Relaxed structures: In4Al2P3As3

In In4Al2P3As3, every In atom was replaced by Ga or Sb. Each began in the structure of In4Al2P3As3, and the atoms and the lattice relaxed within its symmetry.

Ga4Al2P3As3 (P3m1), held on the lattice of In4Al2P3As3, relaxed in PBE (VASP):
{"group": "P3m1", "cell": {"a": 4.172, "c": 20.635}, "sites": [["Al", "1b", "1/3", "2/3", 0.9973], ["Al", "1c", "2/3", "1/3", 0.5023], ["As", "1b", "1/3", "2/3", 0.4592], ["As", "1c", "2/3", "1/3", 0.2869], ["As", "1c", "2/3", "1/3", 0.6296], ["Ga", "1b", "1/3", "2/3", 0.331], ["Ga", "1b", "1/3", "2/3", 0.6745], ["Ga", "1c", "2/3", "1/3", 0.1586], ["Ga", "1c", "2/3", "1/3", 0.8365], ["P", "1b", "1/3", "2/3", 0.1187], ["P", "1b", "1/3", "2/3", 0.7965], ["P", "1c", "2/3", "1/3", 0.9588]]}
